Relaxed structures: MgSc3Pt2

One point defect at a time was put into MgSc3Pt2: Pt-on-Mg antisite; Pt vacancy (next to 4 Mg and 5 Sc); Mg-on-Pt antisite (next to 4 Mg and 5 Sc). The perfect cell has 24 atoms. Its lattice was held, and the atoms relaxed.

MgSc3Pt2 (Pmc21), relaxed in r2SCAN:
{"group": "Pmc2_1", "cell": {"a": 4.42, "b": 8.147, "c": 6.67}, "sites": [["Mg", "2b", 0.5, 0.4233, 0.0439], ["Pt", "2a", 0, 0.349, 0.7667], ["Pt", "2b", 0.5, 0.1341, 0.2757], ["Sc", "2a", 0, 0.0747, 0.0009], ["Sc", "2a", 0, 0.3269, 0.3628], ["Sc", "2b", 0.5, 0.1823, 0.6715]]}

MgSc3Pt2 (Pmc21), relaxed in PBEsol:
{"group": "Pmc2_1", "cell": {"a": 4.4, "b": 8.11, "c": 6.562}, "sites": [["Mg", "2b", 0.5, 0.4272, 0.0448], ["Pt", "2a", 0, 0.3499, 0.7682], ["Pt", "2b", 0.5, 0.133, 0.2745], ["Sc", "2a", 0, 0.0713, 0.9997], ["Sc", "2a", 0, 0.3254, 0.3612], ["Sc", "2b", 0.5, 0.1835, 0.673]]}

MgSc3Pt2 (Pmc21), relaxed in r2SCAN+D3(BJ):
{"group": "Pmc2_1", "cell": {"a": 4.421, "b": 8.118, "c": 6.547}, "sites": [["Mg", "2b", 0.5, 0.427, 0.0441], ["Pt", "2a", 0, 0.3488, 0.7698], ["Pt", "2b", 0.5, 0.1341, 0.2734], ["Sc", "2a", 0, 0.0711, 0.0006], ["Sc", "2a", 0, 0.3269, 0.3599], ["Sc", "2b", 0.5, 0.1833, 0.6736]]}

A neutral Pt-on-Mg antisite in MgSc3Pt2 (Pmc21), 24-atom cell, relaxed in r2SCAN:
24
Lattice="-4.4196 0 -6.6697 4.4196 0 -6.6697 0 -8.1469 0" pbc="T T T"
Sc -0.152 -2.795 -12.608
Pt 0.175 -5.335 -11.583
Sc -0.262 -0.572 -10.132
Sc 0.13 -5.447 -8.812
Pt -0.024 -2.797 -8.675
Pt -2.21 -7.084 -8.599
Pt 2.21 -7.023 -8.051
Sc 2.21 -1.502 -8.058
Sc -2.21 -1.605 -7.806
Pt 2.21 -4.314 -6.939
Mg -2.21 -4.859 -6.78
Sc -4.196 -7.629 -6.556
Sc -0.223 -7.629 -6.556
Sc 0.152 -2.795 -5.938
Pt 2.21 -0.925 -5.42
Pt -2.21 -1.106 -5.191
Sc 2.21 -6.417 -4.856
Pt -0.175 -5.335 -4.913
Sc -2.21 -6.815 -4.084
Mg -2.21 -3.496 -3.817
Mg 2.21 -3.467 -3.66
Sc 0.262 -0.572 -3.463
Sc -0.13 -5.447 -2.143
Pt 0.024 -2.797 -2.005

A neutral Pt-on-Mg antisite in MgSc3Pt2 (Pmc21), 24-atom cell, relaxed in PBEsol:
24
Lattice="-4.4001 0 -6.562 4.4001 0 -6.562 0 -8.1104 0" pbc="T T T"
Sc -0.125 -2.761 -12.392
Pt 0.162 -5.312 -11.411
Sc -0.254 -0.54 -9.956
Sc 0.139 -5.427 -8.65
Pt -2.2 -7.057 -8.483
Pt -0.024 -2.791 -8.55
Pt 2.2 -6.99 -7.869
Sc 2.2 -1.497 -7.945
Sc -2.2 -1.605 -7.702
Pt 2.2 -4.261 -6.8
Mg -2.2 -4.817 -6.694
Sc -4.162 -7.613 -6.455
Sc -0.238 -7.613 -6.455
Sc 0.125 -2.761 -5.83
Pt 2.2 -0.926 -5.342
Pt -2.2 -1.103 -5.087
Sc 2.2 -6.406 -4.798
Pt -0.162 -5.312 -4.849
Sc -2.2 -6.774 -4.008
Mg -2.2 -3.521 -3.736
Mg 2.2 -3.483 -3.636
Sc 0.254 -0.54 -3.394
Sc -0.139 -5.427 -2.088
Pt 0.024 -2.791 -1.988

A neutral Pt-on-Mg antisite in MgSc3Pt2 (Pmc21), 24-atom cell, relaxed in r2SCAN+D3(BJ):
24
Lattice="-4.4206 0 -6.5468 4.4206 0 -6.5468 0 -8.1178 0" pbc="T T T"
Sc -0.117 -2.767 -12.364
Pt 0.165 -5.315 -11.365
Sc -0.241 -0.531 -9.94
Sc 0.144 -5.421 -8.601
Pt -0.025 -2.789 -8.568
Pt -2.21 -7.051 -8.454
Pt 2.21 -7.012 -7.87
Sc 2.21 -1.514 -7.92
Sc -2.21 -1.612 -7.698
Pt 2.21 -4.268 -6.764
Mg -2.21 -4.829 -6.654
Sc -4.185 -7.623 -6.442
Sc -0.236 -7.623 -6.442
Sc 0.117 -2.767 -5.817
Pt 2.21 -0.933 -5.322
Pt -2.21 -1.113 -5.08
Sc 2.21 -6.412 -4.785
Pt -0.165 -5.315 -4.818
Sc -2.21 -6.775 -4.004
Mg -2.21 -3.517 -3.743
Mg 2.21 -3.487 -3.64
Sc 0.241 -0.531 -3.393
Sc -0.144 -5.421 -2.054
Pt 0.025 -2.789 -2.021

A neutral Pt vacancy (next to 4 Mg and 5 Sc) in MgSc3Pt2 (Pmc21), 24-atom cell, relaxed in r2SCAN:
23
Lattice="-4.4196 0 -6.6697 4.4196 0 -6.6697 0 -8.1469 0" pbc="T T T"
Sc 0 -2.842 -12.297
Sc 0 -0.62 -10.033
Sc 0 -5.486 -9.251
Pt -2.203 -7.032 -8.52
Pt 2.203 -7.032 -8.52
Pt 0 -2.891 -8.492
Sc -2.201 -1.475 -7.773
Sc 2.201 -1.475 -7.773
Mg -2.073 -4.654 -7.072
Mg 2.073 -4.654 -7.072
Sc 0 -7.446 -6.702
Sc 0 -2.62 -5.763
Pt 0 -5.261 -5.065
Pt -2.231 -1.106 -5.147
Pt 2.231 -1.106 -5.147
Sc -2.241 -6.659 -4.532
Sc 2.241 -6.659 -4.532
Mg -2.064 -3.402 -3.553
Mg 2.064 -3.402 -3.553
Sc 0 -0.596 -3.319
Sc 0 -5.509 -2.395
Pt 0 -2.877 -1.629
Sc 0 -7.663 -0.043

A neutral Pt vacancy (next to 4 Mg and 5 Sc) in MgSc3Pt2 (Pmc21), 24-atom cell, relaxed in PBEsol:
23
Lattice="-4.4001 0 -6.562 4.4001 0 -6.562 0 -8.1104 0" pbc="T T T"
Sc 0 -2.81 -12.071
Sc 0 -0.583 -9.858
Sc 0 -5.47 -9.095
Pt -2.193 -7.013 -8.375
Pt 2.193 -7.013 -8.375
Pt 0 -2.881 -8.392
Sc -2.191 -1.481 -7.665
Sc 2.191 -1.481 -7.665
Mg -2.074 -4.61 -6.952
Mg 2.074 -4.61 -6.952
Sc 0 -7.435 -6.581
Sc 0 -2.594 -5.683
Pt -2.218 -1.082 -5.063
Pt 2.218 -1.082 -5.063
Pt 0 -5.222 -4.984
Sc -2.233 -6.615 -4.463
Sc 2.233 -6.615 -4.463
Mg -2.04 -3.415 -3.51
Mg 2.04 -3.415 -3.51
Sc 0 -0.58 -3.267
Sc 0 -5.501 -2.338
Pt 0 -2.877 -1.593
Sc 0 -7.666 -0.03

A neutral Pt vacancy (next to 4 Mg and 5 Sc) in MgSc3Pt2 (Pmc21), 24-atom cell, relaxed in r2SCAN+D3(BJ):
23
Lattice="-4.4206 0 -6.5468 4.4206 0 -6.5468 0 -8.1178 0" pbc="T T T"
Sc 0 -2.86 -12.03
Sc 0 -0.586 -9.845
Sc 0 -5.463 -9.109
Pt 0 -2.882 -8.38
Pt -2.202 -7.007 -8.348
Pt 2.202 -7.007 -8.348
Sc -2.203 -1.476 -7.643
Sc 2.203 -1.476 -7.643
Mg -2.068 -4.616 -6.938
Mg 2.068 -4.616 -6.938
Sc 0 -7.424 -6.586
Sc 0 -2.6 -5.658
Pt 0 -5.228 -4.97
Pt -2.227 -1.1 -5.037
Pt 2.227 -1.1 -5.037
Sc -2.247 -6.621 -4.47
Sc 2.247 -6.621 -4.47
Mg -2.047 -3.421 -3.494
Mg 2.047 -3.421 -3.494
Sc 0 -0.576 -3.261
Sc 0 -5.5 -2.315
Pt 0 -2.871 -1.599
Sc 0 -7.663 -0.021

A neutral Mg-on-Pt antisite (next to 4 Mg and 5 Sc) in MgSc3Pt2 (Pmc21), 24-atom cell, relaxed in r2SCAN:
24
Lattice="-4.4196 0 -6.6697 4.4196 0 -6.6697 0 -8.1469 0" pbc="T T T"
Mg 0 -5.199 -12.42
Sc 0 -2.497 -12.165
Sc 0 -0.493 -9.923
Sc 0 -5.485 -9.304
Pt -2.176 -7.045 -8.478
Pt 2.176 -7.045 -8.478
Pt 0 -2.899 -8.507
Sc -2.17 -1.511 -7.793
Sc 2.17 -1.511 -7.793
Mg -1.927 -4.638 -7.093
Mg 1.927 -4.638 -7.093
Sc 0 -7.453 -6.682
Sc 0 -2.611 -5.771
Pt -2.152 -1.085 -5.135
Pt 2.152 -1.085 -5.135
Pt 0 -5.234 -4.993
Sc -2.163 -6.71 -4.467
Sc 2.163 -6.71 -4.467
Mg -2.063 -3.459 -3.583
Mg 2.063 -3.459 -3.583
Sc 0 -0.696 -3.274
Sc 0 -5.538 -2.293
Pt 0 -2.904 -1.475
Sc 0 -7.857 -0.07

A neutral Mg-on-Pt antisite (next to 4 Mg and 5 Sc) in MgSc3Pt2 (Pmc21), 24-atom cell, relaxed in PBEsol:
24
Lattice="-4.4001 0 -6.562 4.4001 0 -6.562 0 -8.1104 0" pbc="T T T"
Mg 0 -5.176 -12.273
Sc 0 -2.502 -11.904
Sc 0 -0.463 -9.75
Sc 0 -5.467 -9.174
Pt 0 -2.885 -8.414
Pt -2.174 -7.022 -8.329
Pt 2.174 -7.022 -8.329
Sc -2.165 -1.517 -7.674
Sc 2.165 -1.517 -7.674
Mg -1.903 -4.596 -6.988
Mg 1.903 -4.596 -6.988
Sc 0 -7.437 -6.564
Sc 0 -2.579 -5.688
Pt -2.142 -1.066 -5.044
Pt 2.142 -1.066 -5.044
Pt 0 -5.193 -4.918
Sc -2.163 -6.659 -4.406
Sc 2.163 -6.659 -4.406
Mg -2.022 -3.463 -3.525
Mg 2.022 -3.463 -3.525
Sc 0 -0.668 -3.219
Sc 0 -5.533 -2.254
Pt 0 -2.923 -1.41
Sc 0 -7.852 -0.048

A neutral Mg-on-Pt antisite (next to 4 Mg and 5 Sc) in MgSc3Pt2 (Pmc21), 24-atom cell, relaxed in r2SCAN+D3(BJ):
24
Lattice="-4.4206 0 -6.5468 4.4206 0 -6.5468 0 -8.1178 0" pbc="T T T"
Mg 0 -5.18 -12.272
Sc 0 -2.522 -11.843
Sc 0 -0.445 -9.729
Sc 0 -5.447 -9.165
Pt 0 -2.877 -8.398
Pt -2.182 -7.017 -8.307
Pt 2.182 -7.017 -8.307
Sc -2.177 -1.515 -7.655
Sc 2.177 -1.515 -7.655
Mg -1.92 -4.6 -6.969
Mg 1.92 -4.6 -6.969
Sc 0 -7.432 -6.563
Sc 0 -2.59 -5.671
Pt -2.151 -1.083 -5.015
Pt 2.151 -1.083 -5.015
Pt 0 -5.204 -4.915
Sc -2.18 -6.665 -4.414
Sc 2.18 -6.665 -4.414
Mg -2.026 -3.475 -3.512
Mg 2.026 -3.475 -3.512
Sc 0 -0.675 -3.215
Sc 0 -5.539 -2.249
Pt 0 -2.924 -1.4
Sc 0 -7.868 -0.046
